Relaxed structures: Ru2PtNi

A uniaxial stress strained Ru2PtNi along [100]. Positive strain is tensile. The atoms and the rest of the lattice relaxed, so that the only stress is the imposed one.

Ru2PtNi (P4/mmm), relaxed in PBE (CP2K):
{"group": "P4/mmm", "cell": {"a": 3.759, "c": 3.868}, "sites": [["Ni", "1b", 0, 0, 0.5], ["Pt", "1d", 0.5, 0.5, 0.5], ["Ru", "2f", 0, 0.5, 0]]}

Ru2PtNi (P4/mmm), -2.4% uniaxial strain along [100], relaxed in PBEsol (VASP):
{"group": "Pmmm", "cell": {"a": 3.617, "b": 3.724, "c": 3.863}, "sites": [["Ni", "1c", 0, 0, 0.5], ["Pt", "1h", 0.5, 0.5, 0.5], ["Ru", "1b", 0.5, 0, 0], ["Ru", "1e", 0, 0.5, 0]]}

Ru2PtNi (P4/mmm), -2.4% uniaxial strain along [100], relaxed in PBE (CP2K):
{"group": "Pmmm", "cell": {"a": 3.669, "b": 3.777, "c": 3.914}, "sites": [["Ni", "1c", 0, 0, 0.5], ["Pt", "1h", 0.5, 0.5, 0.5], ["Ru", "1b", 0.5, 0, 0], ["Ru", "1e", 0, 0.5, 0]]}

Ru2PtNi (P4/mmm), -1.2% uniaxial strain along [100], relaxed in PBEsol (VASP):
{"group": "Pmmm", "cell": {"a": 3.662, "b": 3.715, "c": 3.839}, "sites": [["Ni", "1c", 0, 0, 0.5], ["Pt", "1h", 0.5, 0.5, 0.5], ["Ru", "1b", 0.5, 0, 0], ["Ru", "1e", 0, 0.5, 0]]}

Ru2PtNi (P4/mmm), -1.2% uniaxial strain along [100], relaxed in PBE (CP2K):
{"group": "Pmmm", "cell": {"a": 3.714, "b": 3.768, "c": 3.89}, "sites": [["Ni", "1c", 0, 0, 0.5], ["Pt", "1h", 0.5, 0.5, 0.5], ["Ru", "1b", 0.5, 0, 0], ["Ru", "1e", 0, 0.5, 0]]}

Ru2PtNi (P4/mmm), +1.2% uniaxial strain along [100], relaxed in PBEsol (VASP):
{"group": "Pmmm", "cell": {"a": 3.697, "b": 3.75, "c": 3.797}, "sites": [["Ni", "1c", 0, 0, 0.5], ["Pt", "1h", 0.5, 0.5, 0.5], ["Ru", "1b", 0.5, 0, 0], ["Ru", "1e", 0, 0.5, 0]]}

Ru2PtNi (P4/mmm), +1.2% uniaxial strain along [100], relaxed in PBE (CP2K):
{"group": "Pmmm", "cell": {"a": 3.75, "b": 3.804, "c": 3.847}, "sites": [["Ni", "1c", 0, 0, 0.5], ["Pt", "1h", 0.5, 0.5, 0.5], ["Ru", "1b", 0.5, 0, 0], ["Ru", "1e", 0, 0.5, 0]]}

Ru2PtNi (P4/mmm), +2.4% uniaxial strain along [100], relaxed in PBEsol (VASP):
{"group": "Pmmm", "cell": {"a": 3.688, "b": 3.778, "c": 3.795}, "sites": [["Ni", "1e", 0, 0.5, 0], ["Pt", "1h", 0.5, 0.5, 0.5], ["Ru", "1b", 0.5, 0, 0], ["Ru", "1c", 0, 0, 0.5]]}

Ru2PtNi (P4/mmm), +2.4% uniaxial strain along [100], relaxed in PBE (CP2K):
{"group": "Pmmm", "cell": {"a": 3.741, "b": 3.829, "c": 3.849}, "sites": [["Ni", "1e", 0, 0.5, 0], ["Pt", "1h", 0.5, 0.5, 0.5], ["Ru", "1b", 0.5, 0, 0], ["Ru", "1c", 0, 0, 0.5]]}

Ru2PtNi (P4/mmm), +2.4% uniaxial strain along [100], other dimensions held, relaxed in PBEsol (VASP):
{"group": "Pmmm", "cell": {"a": 3.706, "b": 3.795, "c": 3.817}, "sites": [["Ni", "1c", 0, 0, 0.5], ["Pt", "1h", 0.5, 0.5, 0.5], ["Ru", "1b", 0.5, 0, 0], ["Ru", "1e", 0, 0.5, 0]]}

Ru2PtNi (P4/mmm), +2.4% uniaxial strain along [100], other dimensions held, relaxed in PBE (CP2K):
{"group": "Pmmm", "cell": {"a": 3.759, "b": 3.849, "c": 3.868}, "sites": [["Ni", "1c", 0, 0, 0.5], ["Pt", "1h", 0.5, 0.5, 0.5], ["Ru", "1b", 0.5, 0, 0], ["Ru", "1e", 0, 0.5, 0]]}
